Relaxed structures: LiInS2

Films of LiInS2 with (100) faces were cut to different thicknesses. Each has the bulk's composition, and bare surfaces. The in-plane lattice was held at the bulk's, and all atoms relaxed.

LiInS2 (Pna21), relaxed in HSE06:
{"group": "Pna2_1", "cell": {"a": 6.933, "b": 8.097, "c": 6.523}, "sites": [["In", "4a", 0.081, 0.6257, 0.0098], ["Li", "4a", 0.0853, 0.1242, 0.0078], ["S", "4a", 0.0805, 0.6273, 0.3892], ["S", "4a", 0.0835, 0.1236, 0.3836]]}

LiInS2 (Pna21), relaxed in r2SCAN+D3(BJ)-ATM:
{"group": "Pna2_1", "cell": {"a": 6.9, "b": 8.04, "c": 6.493}, "sites": [["In", "4a", 0.0819, 0.6256, 0.01], ["Li", "4a", 0.0852, 0.1241, 0.0079], ["S", "4a", 0.0818, 0.6289, 0.3908], ["S", "4a", 0.0819, 0.122, 0.3817]]}

The (100) surface of LiInS2 (Pna21), 3.4 Å film, relaxed in HSE06:
8
Lattice="8.0961 0 0 0 6.5225 0 0 0 14.1833" pbc="T T F"
S 0.917 0.849 6.163
S 5.13 0.878 6.595
In 2.932 6.439 6.816
Li 0.894 2.985 7.057
Li 7.202 6.246 7.126
In 5.164 3.178 7.367
S 2.967 4.139 7.589
S 7.179 4.11 8.02

The (100) surface of LiInS2 (Pna21), 3.4 Å film, relaxed in PBEsol:
8
Lattice="8.0428 0 0 0 6.4825 0 0 0 14.1833" pbc="T T F"
S 0.889 0.824 6.134
S 5.112 0.876 6.553
In 2.912 6.406 6.814
Li 0.893 2.976 6.991
Li 7.15 6.218 7.192
In 5.13 3.165 7.369
S 2.931 4.117 7.63
S 7.154 4.066 8.049

The (100) surface of LiInS2 (Pna21), 3.4 Å film, relaxed in r2SCAN:
8
Lattice="8.0954 0 0 0 6.5263 0 0 0 14.1833" pbc="T T F"
S 0.908 0.839 6.152
S 5.134 0.877 6.591
In 2.93 6.447 6.818
Li 0.896 2.994 7.018
Li 7.2 6.258 7.165
In 5.166 3.184 7.365
S 2.961 4.14 7.592
S 7.187 4.102 8.032

The (100) surface of LiInS2 (Pna21), 3.4 Å film, relaxed in r2SCAN+D3(BJ)-ATM:
8
Lattice="8.0443 0 0 0 6.493 0 0 0 14.1833" pbc="T T F"
S 0.89 0.834 6.124
S 5.108 0.873 6.566
In 2.905 6.413 6.81
Li 0.888 2.98 7.007
Li 7.156 6.226 7.177
In 5.139 3.167 7.373
S 2.936 4.12 7.617
S 7.154 4.081 8.059

The (100) surface of LiInS2 (Pna21), 6.9 Å film, relaxed in HSE06:
16
Lattice="8.0961 0 0 0 6.5225 0 0 0 17.6306" pbc="T T F"
S 0.93 0.686 6.366
S 5.119 0.82 6.389
Li 0.981 2.942 6.797
In 5.105 3.055 7.22
In 2.976 0.072 7.357
Li 7.116 0.041 7.573
S 2.979 4.076 7.605
S 7.179 4.088 7.812
S 3.131 0.827 9.819
S 7.027 0.815 10.026
Li 3.068 3.302 10.058
In 7.024 3.333 10.274
In 1.057 6.316 10.411
Li 5.029 6.203 10.833
S 1.071 4.081 11.241
S 4.978 3.947 11.265

The (100) surface of LiInS2 (Pna21), 6.9 Å film, relaxed in PBEsol:
16
Lattice="8.0428 0 0 0 6.4825 0 0 0 17.6306" pbc="T T F"
S 0.905 0.643 6.396
S 5.106 0.822 6.387
Li 0.969 2.912 6.769
In 5.076 3.031 7.302
In 2.974 0.081 7.375
Li 7.043 0.055 7.628
S 2.934 4.049 7.611
S 7.165 4.09 7.812
S 3.144 0.848 9.819
S 6.956 0.808 10.019
Li 3.021 3.297 10.002
In 6.995 3.322 10.255
In 1.055 6.272 10.328
Li 4.99 6.154 10.861
S 4.926 3.884 11.235
S 1.084 4.063 11.243

The (100) surface of LiInS2 (Pna21), 6.9 Å film, relaxed in r2SCAN:
16
Lattice="8.0954 0 0 0 6.5263 0 0 0 17.6306" pbc="T T F"
S 0.926 0.675 6.377
S 5.124 0.821 6.385
Li 0.98 2.952 6.756
In 5.106 3.052 7.245
In 2.981 0.073 7.363
Li 7.104 0.041 7.588
S 2.971 4.077 7.602
S 7.19 4.097 7.805
S 3.142 0.834 9.825
S 7.019 0.814 10.028
Li 3.056 3.304 10.043
In 7.029 3.337 10.267
In 1.058 6.315 10.386
Li 5.027 6.215 10.874
S 1.077 4.084 11.246
S 4.973 3.939 11.253

The (100) surface of LiInS2 (Pna21), 6.9 Å film, relaxed in r2SCAN+D3(BJ)-ATM:
16
Lattice="8.0443 0 0 0 6.493 0 0 0 17.6306" pbc="T T F"
S 0.909 0.672 6.364
S 5.1 0.811 6.372
Li 0.97 2.94 6.755
In 5.08 3.033 7.248
In 2.96 0.074 7.356
Li 7.058 0.043 7.594
S 2.946 4.051 7.616
S 7.154 4.084 7.819
S 3.131 0.837 9.812
S 6.968 0.805 10.014
Li 3.036 3.289 10.036
In 6.982 3.32 10.274
In 1.058 6.279 10.383
Li 4.992 6.187 10.876
S 4.931 3.919 11.267
S 1.078 4.057 11.258

The (100) surface of LiInS2 (Pna21), 10.3 Å film, relaxed in HSE06:
24
Lattice="8.0961 0 0 0 6.5225 0 0 0 21.0779" pbc="T T F"
S 0.917 0.671 6.289
S 5.023 0.725 6.431
Li 0.933 2.92 6.749
In 5 2.986 7.125
In 2.856 0.043 7.472
Li 7.13 0.049 7.536
S 2.914 4.029 7.642
S 7.066 4.076 7.713
S 3.078 0.793 9.886
S 7.05 0.824 9.928
Li 3.006 3.252 10.011
In 7.08 3.301 10.101
In 1.016 0.04 10.977
S 1.046 4.086 11.15
Li 5.09 6.513 11.067
S 5.018 4.054 11.192
S 1.03 0.814 13.365
S 5.182 0.768 13.436
Li 0.966 3.31 13.542
In 5.24 3.304 13.605
In 3.096 6.247 13.953
Li 7.163 6.181 14.329
S 3.073 3.986 14.647
S 7.179 3.932 14.789

The (100) surface of LiInS2 (Pna21), 10.3 Å film, relaxed in PBEsol:
24
Lattice="8.0428 0 0 0 6.4825 0 0 0 21.0779" pbc="T T F"
S 0.897 0.636 6.277
S 4.998 0.709 6.449
Li 0.916 2.889 6.741
In 4.963 2.959 7.187
In 2.828 0.046 7.495
Li 7.079 0.06 7.565
S 2.866 3.996 7.675
S 7.035 4.075 7.719
S 3.073 0.804 9.896
S 6.99 0.819 9.914
Li 2.984 3.238 10.01
In 7.037 3.293 10.101
In 1.006 0.052 10.977
Li 5.058 6.479 11.068
S 4.97 4.045 11.182
S 1.053 4.06 11.164
S 1.007 0.833 13.358
S 5.177 0.755 13.402
Li 0.964 3.301 13.513
In 5.215 3.287 13.583
In 3.08 6.2 13.891
Li 7.127 6.131 14.337
S 3.045 3.95 14.629
S 7.145 3.877 14.801

The (100) surface of LiInS2 (Pna21), 10.3 Å film, relaxed in r2SCAN:
24
Lattice="8.0954 0 0 0 6.5263 0 0 0 21.0779" pbc="T T F"
S 0.912 0.665 6.281
S 5.023 0.721 6.431
Li 0.93 2.931 6.713
In 4.998 2.983 7.139
In 2.85 0.044 7.478
Li 7.125 0.047 7.538
S 2.905 4.03 7.644
S 7.07 4.085 7.708
S 3.081 0.797 9.893
S 7.045 0.822 9.922
Li 3.004 3.254 10.009
In 7.083 3.304 10.098
In 1.013 0.04 10.98
Li 5.091 6.517 11.069
S 1.05 4.085 11.156
S 5.014 4.06 11.184
S 1.025 0.822 13.37
S 5.19 0.767 13.434
Li 0.97 3.31 13.54
In 5.246 3.307 13.6
In 3.097 6.247 13.939
Li 7.166 6.194 14.365
S 3.072 3.984 14.647
S 7.183 3.928 14.797

The (100) surface of LiInS2 (Pna21), 10.3 Å film, relaxed in r2SCAN+D3(BJ)-ATM:
24
Lattice="8.0443 0 0 0 6.493 0 0 0 21.0779" pbc="T T F"
S 0.897 0.66 6.282
S 4.996 0.71 6.43
Li 0.921 2.92 6.717
In 4.97 2.966 7.151
In 2.828 0.044 7.486
Li 7.077 0.049 7.55
S 2.878 4.004 7.668
S 7.034 4.074 7.719
S 3.07 0.799 9.894
S 6.992 0.812 9.914
Li 2.987 3.236 10.014
In 7.038 3.288 10.101
In 1.006 0.041 10.977
Li 5.057 6.482 11.064
S 4.974 4.045 11.184
S 1.052 4.059 11.164
S 1.01 0.828 13.359
S 5.166 0.757 13.41
Li 0.968 3.296 13.528
In 5.216 3.29 13.592
In 3.074 6.212 13.927
Li 7.123 6.167 14.361
S 3.048 3.956 14.648
S 7.147 3.907 14.796

The (100) surface of LiInS2 (Pna21), 13.8 Å film, relaxed in HSE06:
32
Lattice="8.0961 0 0 0 6.5225 0 0 0 24.5251" pbc="T T F"
S 0.936 0.648 6.271
S 5.05 0.701 6.451
Li 0.967 2.902 6.706
In 5.027 2.969 7.119
In 2.868 0.031 7.473
Li 7.169 0.033 7.557
S 2.938 4.013 7.623
S 7.104 4.051 7.687
S 3.089 0.788 9.877
S 7.111 0.783 9.957
Li 3.028 3.239 9.983
In 7.157 3.25 10.058
Li 5.08 0.001 11.05
In 1.08 0.023 11.063
S 5.082 4.067 11.111
S 1.084 4.059 11.156
S 1.034 0.805 13.414
S 5.132 0.798 13.369
Li 1.032 3.262 13.476
In 5.128 3.284 13.462
In 3.108 6.511 14.467
Li 7.076 6.501 14.543
S 3.063 4.044 14.568
S 7.137 4.049 14.648
S 3.056 0.79 16.838
S 6.986 0.752 16.902
Li 3.121 3.294 16.968
In 6.916 3.293 17.052
In 0.979 6.23 17.406
Li 5.015 6.163 17.819
S 1.002 3.962 18.074
S 4.984 3.91 18.254

The (100) surface of LiInS2 (Pna21), 13.8 Å film, relaxed in PBEsol:
32
Lattice="8.0428 0 0 0 6.4825 0 0 0 24.5251" pbc="T T F"
S 0.912 0.61 6.269
S 5.027 0.683 6.484
Li 0.95 2.869 6.705
In 4.991 2.941 7.195
In 2.837 0.033 7.501
Li 7.118 0.042 7.603
S 2.889 3.98 7.663
S 7.077 4.048 7.704
S 3.084 0.8 9.892
S 7.059 0.773 9.964
Li 3.01 3.227 9.992
In 7.123 3.238 10.069
Li 5.048 0.005 11.049
In 1.08 0.03 11.079
S 5.04 4.058 11.101
S 1.097 4.029 11.185
S 5.119 0.788 13.34
S 1.018 0.817 13.424
In 5.101 3.271 13.446
Li 1.026 3.246 13.476
In 3.101 6.479 14.457
Li 7.032 6.468 14.533
S 3.037 4.014 14.561
S 7.105 4.042 14.633
S 3.055 0.806 16.821
S 6.911 0.738 16.862
Li 3.097 3.283 16.923
In 6.859 3.274 17.024
In 0.97 6.182 17.33
Li 4.971 6.11 17.82
S 1.005 3.924 18.042
S 4.934 3.852 18.256

The (100) surface of LiInS2 (Pna21), 13.8 Å film, relaxed in r2SCAN:
32
Lattice="8.0954 0 0 0 6.5263 0 0 0 24.5251" pbc="T T F"
S 0.93 0.642 6.262
S 5.052 0.697 6.453
Li 0.963 2.913 6.669
In 5.026 2.966 7.134
In 2.861 0.033 7.476
Li 7.165 0.031 7.561
S 2.929 4.015 7.624
S 7.109 4.06 7.683
S 3.094 0.794 9.881
S 7.11 0.779 9.955
Li 3.028 3.243 9.981
In 7.163 3.251 10.055
Li 5.081 6.525 11.045
In 1.083 0.023 11.069
S 5.08 4.072 11.102
S 1.09 4.058 11.164
S 1.032 0.809 13.423
S 5.138 0.795 13.361
Li 1.033 3.261 13.48
In 5.131 3.286 13.456
In 3.115 6.514 14.47
Li 7.075 6.507 14.544
S 3.063 4.043 14.57
S 7.141 4.057 14.644
S 3.062 0.797 16.842
S 6.977 0.752 16.901
Li 3.118 3.294 16.964
In 6.908 3.297 17.049
In 0.978 6.23 17.391
Li 5.011 6.176 17.856
S 1.004 3.96 18.072
S 4.978 3.905 18.263

The (100) surface of LiInS2 (Pna21), 13.8 Å film, relaxed in r2SCAN+D3(BJ)-ATM:
32
Lattice="8.0443 0 0 0 6.493 0 0 0 24.5251" pbc="T T F"
S 0.914 0.638 6.271
S 5.024 0.686 6.464
Li 0.954 2.902 6.678
In 4.996 2.95 7.157
In 2.837 0.033 7.494
Li 7.117 0.034 7.583
S 2.9 3.989 7.656
S 7.074 4.049 7.7
S 3.082 0.796 9.891
S 7.061 0.769 9.957
Li 3.011 3.226 9.994
In 7.122 3.235 10.065
Li 5.049 6.49 11.044
In 1.078 0.022 11.078
S 5.041 4.058 11.101
S 1.094 4.031 11.183
S 5.116 0.784 13.342
S 1.019 0.811 13.424
In 5.1 3.269 13.447
Li 1.027 3.243 13.481
In 3.1 6.482 14.46
Li 7.033 6.473 14.531
S 3.039 4.015 14.568
S 7.104 4.043 14.634
S 3.052 0.803 16.825
S 6.922 0.742 16.869
Li 3.095 3.28 16.942
In 6.86 3.28 17.031
In 0.974 6.196 17.368
Li 4.976 6.149 17.847
S 1.002 3.933 18.061
S 4.936 3.884 18.254
